Relaxed structures: CuO

Films of CuO with (101) faces were cut to different thicknesses. Each has the bulk's composition, and bare surfaces. The in-plane lattice was held at the bulk's, and all atoms relaxed.

The (101) surface of CuO (P42/mmc), 7.6 Å film, relaxed in r2SCAN (VASP):
12
Lattice="5.8958 0 0 0 2.8992 0 0 0 19.2994" pbc="T T F"
O 0.452 1.466 6.635
Cu 1.568 0.017 7.09
Cu 4.595 1.466 7.158
O 2.765 1.466 7.609
O 4.842 1.466 9.214
Cu 0.087 0.017 9.65
Cu 3.035 1.466 9.65
O 1.229 1.466 10.085
O 3.306 1.466 11.69
Cu 1.475 1.466 12.142
Cu 4.502 0.017 12.21
O 5.618 1.466 12.664

The (101) surface of CuO (P42/mmc), 7.6 Å film, relaxed in LDA (SIESTA):
12
Lattice="5.8354 0 0 0 2.8508 0 0 0 19.2994" pbc="T T F"
O 0.437 1.442 6.673
Cu 1.536 0.016 7.171
Cu 4.547 1.442 7.205
O 2.73 1.442 7.673
O 4.79 1.442 9.201
Cu 0.086 0.016 9.65
Cu 3.004 1.442 9.65
O 1.218 1.442 10.099
O 3.278 1.442 11.627
Cu 4.472 0.016 12.128
Cu 1.461 1.442 12.094
O 5.571 1.442 12.627

The (101) surface of CuO (P42/mmc), 10.1 Å film, relaxed in r2SCAN (VASP):
16
Lattice="5.8958 0 0 0 2.8992 0 0 0 21.8192" pbc="T T F"
O 0.443 1.466 6.631
Cu 1.548 0.017 7.107
Cu 4.587 1.466 7.165
O 2.751 1.466 7.636
O 4.895 1.466 9.193
Cu 3.055 1.466 9.608
Cu 0.113 0.017 9.726
O 1.263 1.466 10.257
O 3.369 1.466 11.562
Cu 4.519 0.017 12.094
Cu 1.577 1.466 12.211
O 5.633 1.466 12.626
O 1.881 1.466 14.183
Cu 3.084 0.017 14.712
Cu 0.045 1.466 14.655
O 4.189 1.466 15.188

The (101) surface of CuO (P42/mmc), 10.1 Å film, relaxed in LDA (SIESTA):
16
Lattice="5.8354 0 0 0 2.8508 0 0 0 21.8192" pbc="T T F"
O 0.415 1.442 6.68
Cu 1.506 0.016 7.194
Cu 4.528 1.442 7.228
O 2.706 1.442 7.694
O 4.833 1.442 9.206
Cu 3.011 1.442 9.625
Cu 0.104 0.016 9.747
O 1.242 1.442 10.279
O 3.342 1.442 11.54
Cu 4.48 0.016 12.073
Cu 1.573 1.442 12.194
O 5.587 1.442 12.613
O 1.878 1.442 14.125
Cu 3.079 0.016 14.625
Cu 0.056 1.442 14.591
O 4.17 1.442 15.139

The (101) surface of CuO (P42/mmc), 12.6 Å film, relaxed in r2SCAN (VASP):
20
Lattice="5.8958 0 0 0 2.8992 0 0 0 24.339" pbc="T T F"
O 0.416 1.466 6.626
Cu 1.521 0.017 7.101
Cu 4.561 1.466 7.163
O 2.723 1.466 7.629
O 4.883 1.466 9.184
Cu 3.045 1.466 9.607
Cu 0.089 0.017 9.737
O 1.243 1.466 10.266
O 3.413 1.466 11.554
Cu 4.545 0.017 12.169
Cu 1.597 1.466 12.169
O 5.676 1.466 12.785
O 1.95 1.466 14.073
Cu 3.104 0.017 14.602
Cu 0.148 1.466 14.732
O 4.207 1.466 15.155
O 0.47 1.466 16.71
Cu 1.672 0.017 17.238
Cu 4.529 1.466 17.176
O 2.777 1.466 17.713

The (101) surface of CuO (P42/mmc), 12.6 Å film, relaxed in LDA (SIESTA):
20
Lattice="5.8354 0 0 0 2.8508 0 0 0 24.339" pbc="T T F"
O 0.399 1.442 6.696
Cu 1.491 0.016 7.209
Cu 4.511 1.442 7.241
O 2.689 1.442 7.711
O 4.82 1.442 9.214
Cu 3.004 1.442 9.648
Cu 0.082 0.016 9.769
O 1.224 1.442 10.294
O 3.38 1.442 11.555
Cu 4.498 0.016 12.169
Cu 1.58 1.442 12.169
O 5.616 1.442 12.784
O 1.936 1.442 14.045
Cu 3.079 0.016 14.57
Cu 0.157 1.442 14.691
O 4.176 1.442 15.125
O 0.472 1.442 16.628
Cu 1.67 0.016 17.129
Cu 4.485 1.442 17.098
O 2.762 1.442 17.643

The (101) surface of CuO (P42/mmc), 15.1 Å film, relaxed in r2SCAN (VASP):
24
Lattice="5.8958 0 0 0 2.8992 0 0 0 26.8587" pbc="T T F"
O 0.41 1.466 6.618
Cu 1.516 0.017 7.095
Cu 4.554 1.466 7.149
O 2.718 1.466 7.627
O 4.873 1.466 9.173
Cu 3.036 1.466 9.601
Cu 0.081 0.017 9.728
O 1.233 1.466 10.26
O 3.405 1.466 11.538
Cu 4.524 0.017 12.173
Cu 1.592 1.466 12.171
O 5.655 1.466 12.794
O 1.995 1.466 14.065
Cu 3.127 0.017 14.686
Cu 0.163 1.466 14.688
O 4.246 1.466 15.321
O 0.522 1.466 16.599
Cu 1.674 0.017 17.131
Cu 4.615 1.466 17.257
O 2.777 1.466 17.685
O 4.933 1.466 19.232
Cu 3.097 1.466 19.71
Cu 0.239 0.017 19.764
O 1.345 1.466 20.241

The (101) surface of CuO (P42/mmc), 15.1 Å film, relaxed in PBEsol (Quantum ESPRESSO):
24
Lattice="5.8651 0 0 0 2.8952 0 0 0 26.8587" pbc="T T F"
O 0.451 1.464 6.609
Cu 1.546 0.017 7.108
Cu 4.579 1.464 7.157
O 2.746 1.464 7.629
O 4.877 1.464 9.175
Cu 3.045 1.464 9.602
Cu 0.106 0.017 9.737
O 1.25 1.464 10.264
O 3.403 1.464 11.535
Cu 4.511 0.017 12.173
Cu 1.593 1.464 12.172
O 5.631 1.464 12.795
O 1.98 1.464 14.063
Cu 3.1 0.017 14.685
Cu 0.152 1.464 14.686
O 4.208 1.464 15.324
O 0.495 1.464 16.595
Cu 1.64 0.017 17.122
Cu 4.566 1.464 17.257
O 2.733 1.464 17.683
O 4.865 1.464 19.23
Cu 3.032 1.464 19.701
Cu 0.2 0.017 19.75
O 1.295 1.464 20.25

The (101) surface of CuO (P42/mmc), 15.1 Å film, relaxed in LDA (SIESTA):
24
Lattice="5.8354 0 0 0 2.8508 0 0 0 26.8587" pbc="T T F"
O 0.378 1.442 6.712
Cu 1.469 0.016 7.226
Cu 4.49 1.442 7.256
O 2.668 1.442 7.728
O 4.801 1.442 9.229
Cu 2.984 1.442 9.663
Cu 0.064 0.016 9.786
O 1.205 1.442 10.313
O 3.364 1.442 11.563
Cu 4.474 0.016 12.19
Cu 1.57 1.442 12.192
O 5.594 1.442 12.801
O 1.979 1.442 14.058
Cu 3.099 0.016 14.669
Cu 0.167 1.442 14.666
O 4.208 1.442 15.296
O 0.532 1.442 16.546
Cu 1.673 0.016 17.073
Cu 4.588 1.442 17.196
O 2.771 1.442 17.63
O 4.904 1.442 19.13
Cu 0.268 0.016 19.632
Cu 3.083 1.442 19.602
O 1.359 1.442 20.146
